Computed properties of TaRu2Co (P4/mmm)

The starting structure is that of TaRu3 (Pm-3m), with 1/3 of the Ru replaced by Co in one ordered arrangement.

How was it computed?
We optimised the atoms and lattice with plane-wave PBEsol in VASP, keeping the symmetry. For comparison we relaxed it with the machine-learned potential MACE-MPA-0.

Computing times, on virtual CPUs of a shared server
Method | k-points | One run
PBEsol (VASP) | 10×10×10 | 58 s on 1 CPU
rSCAN (VASP) | 10×10×10 | 2.2 min on 2 CPUs
MACE-MPA-0 | n/a | under 1 s on 1 CPU
One run is the wall time to compute the 4-atom cell from scratch, at fixed geometry with those k-points, plus any analysis of its bands, orbitals and charges, which differs between methods.

The properties listed below are for a state with no moment on Co. The plasma energy is the unscreened one, from the bands' slopes on the Fermi surface, which was sampled on a fine grid of its own, and not on the k-mesh. It is not the plasmon's energy, which is shifted by transitions between bands. Among metals that have been measured, Drude fits to optical data mostly come within 10% of such values for simple and noble metals. They are up to about 40% lower for transition metals and their compounds, and lower still for strongly correlated ones. The mean over directions is a root mean square. Spin-orbit coupling can matter with Ta: in tests on metals with 5d elements, it lowered the plasma energy by 5% typically and 17% at most. The product ρλ of resistivity and mean free path follows from the Fermi surface alone, which was sampled on a fine grid of its own, and not on the k-mesh. It assumes one mean free path λ for all electrons, and gives neither ρ nor λ by itself. The smaller it is, the less resistivity a thin film's or wire's surfaces add. As a guide to real films it is rough: among metals that have been measured, fits to resistivity against thickness match it for some, and are larger for most, at times tenfold. The mean over directions is a harmonic one. Spin-orbit coupling can matter with Ta: in tests on W and Pt, it raised ρλ by 10 to 25%.

Where are the atoms?
data_TaRu2Co
_symmetry_space_group_name_H-M 'P4/mmm'
_symmetry_Int_Tables_number 123
_cell_length_a 3.772
_cell_length_b 3.772
_cell_length_c 3.781
_cell_angle_alpha 90
_cell_angle_beta 90
_cell_angle_gamma 90
loop_
_atom_site_label
_atom_site_fract_x
_atom_site_fract_y
_atom_site_fract_z
Co1 0 0 0.5
Ru1 0 0.5 0
Ta1 0.5 0.5 0.5

What does the calculation predict?
Method | Formation energy (eV/atom) | Volume per atom (Å³) | Drude plasma energy (mean over directions), in eV | Resistivity times mean free path, ρλ (mean over directions), in 10⁻¹⁶ Ω m²
PBEsol | −0.199 | 13.45 | 6.59 | 5.75
MACE-MPA-0 | −0.185 | 14.02 | n/a | n/a

It has no band gap in PBEsol, and the states at the Fermi level are mainly Ru d and Co d.

What is known of its stability?
At 0 K, PBEsol finds no imaginary vibration at the zone centre.